Relaxed structures: Mg3Zn2O5

Films of Mg3Zn2O5 with (100) faces were cut to different thicknesses. Each has the bulk's composition, and bare surfaces. Indices refer to the conventional cell of the ordered crystal (C2/m). On the cubic axes of the simpler crystal in which Mg and Zn aren't told apart, (100) is of the type {211}. The in-plane lattice was held at the bulk's, and all atoms relaxed.

Mg3Zn2O5 (C2/m), relaxed in LDA (VASP):
{"group": "C2/m", "cell": {"a": 9.828, "b": 2.964, "c": 7.243, "beta": 119.51}, "sites": [["Mg", "2a", 0, 0, 0], ["Mg", "4i", 0.1964, 0, 0.7977], ["O", "2c", 0, 0, 0.5], ["O", "4i", 0.1017, 0.5, 0.9037], ["O", "4i", 0.2014, 0, 0.2953], ["Zn", "4i", 0.1013, 0.5, 0.3979]]}

The (100) surface of Mg3Zn2O5 (C2/m), 4.3 Å film, relaxed in LDA (VASP):
10
Lattice="7.243 0 0 0 2.9639 0 0 0 16.4448" pbc="T T F"
O 3.709 1.482 6.618
Mg 0.142 1.482 6.885
Zn 4.627 0 7.161
O 1.2 0 7.286
Mg 2.421 1.482 8.222
O 6.042 1.482 8.222
O 3.641 0 9.158
Zn 0.214 0 9.284
Mg 4.699 1.482 9.56
O 1.132 1.482 9.827

The (100) surface of Mg3Zn2O5 (C2/m), 8.6 Å film, relaxed in LDA (VASP):
20
Lattice="7.243 0 0 0 2.9639 0 0 0 20.7212" pbc="T T F"
O 3.89 1.482 6.548
Mg 0.13 1.482 6.84
O 1.202 0 7.297
Zn 4.734 0 7.271
Mg 2.564 1.482 8.062
O 6.097 1.482 8.256
O 3.604 0 9.103
Zn 0.048 0 9.172
O 1.276 1.482 9.911
Mg 4.806 1.482 9.913
Mg 2.456 0 10.808
O 5.985 0 10.81
Zn 7.214 1.482 11.549
O 3.658 1.482 11.618
O 1.165 0 12.466
Mg 4.698 0 12.66
O 6.059 1.482 13.424
Zn 2.528 1.482 13.45
Mg 7.132 0 13.881
O 3.371 0 14.174

The (100) surface of Mg3Zn2O5 (C2/m), 12.8 Å film, relaxed in LDA (VASP):
30
Lattice="7.243 0 0 0 2.9639 0 0 0 24.9976" pbc="T T F"
O 3.889 1.482 6.543
Mg 0.146 1.482 6.851
O 1.216 0 7.301
Zn 4.74 0 7.252
Mg 2.57 1.482 8.056
O 6.099 1.482 8.241
O 3.609 0 9.105
Zn 0.052 0 9.195
O 1.269 1.482 9.925
Mg 4.822 1.482 9.88
Mg 2.438 0 10.784
O 5.998 0 10.784
O 3.652 1.482 11.63
Zn 7.231 1.482 11.665
O 1.22 0 12.499
Mg 4.841 0 12.499
Zn 2.451 1.482 13.333
O 6.03 1.482 13.368
Mg 0.001 0 14.214
O 3.684 0 14.214
O 1.17 1.482 15.072
Mg 4.86 1.482 15.117
Zn 2.387 0 15.803
O 6.074 0 15.893
O 3.583 1.482 16.756
Mg 7.112 1.482 16.942
O 1.223 0 17.697
Zn 4.942 0 17.745
Mg 2.293 1.482 18.147
O 5.793 1.482 18.455

The (100) surface of Mg3Zn2O5 (C2/m), 17.1 Å film, relaxed in LDA (VASP):
40
Lattice="7.243 0 0 0 2.9639 0 0 0 29.274" pbc="T T F"
O 3.895 1.482 6.542
Mg 0.152 1.482 6.849
Zn 4.747 0 7.249
O 1.223 0 7.297
Mg 2.576 1.482 8.056
O 6.105 1.482 8.24
O 3.614 0 9.107
Zn 0.058 0 9.192
O 1.276 1.482 9.918
Mg 4.826 1.482 9.88
Mg 2.442 0 10.787
O 6.001 0 10.785
O 3.653 1.482 11.636
Zn 7.238 1.482 11.654
O 1.218 0 12.485
Mg 4.835 0 12.498
Zn 2.454 1.482 13.358
O 6.031 1.482 13.371
Mg 0.016 0 14.18
O 3.675 0 14.228
O 1.184 1.482 15.046
Mg 4.844 1.482 15.093
Zn 2.406 0 15.916
O 6.072 0 15.903
Mg 0.024 1.482 16.776
O 3.641 1.482 16.789
O 1.207 0 17.638
Zn 4.865 0 17.62
Mg 2.418 1.482 18.487
O 6.102 1.482 18.489
Mg 0.034 0 19.394
O 3.584 0 19.356
Zn 4.801 1.482 20.082
O 1.246 1.482 20.167
O 5.997 0 21.034
Mg 2.283 0 21.218
Zn 0.113 1.482 22.025
O 3.637 1.482 21.977
Mg 4.707 0 22.425
O 0.965 0 22.732
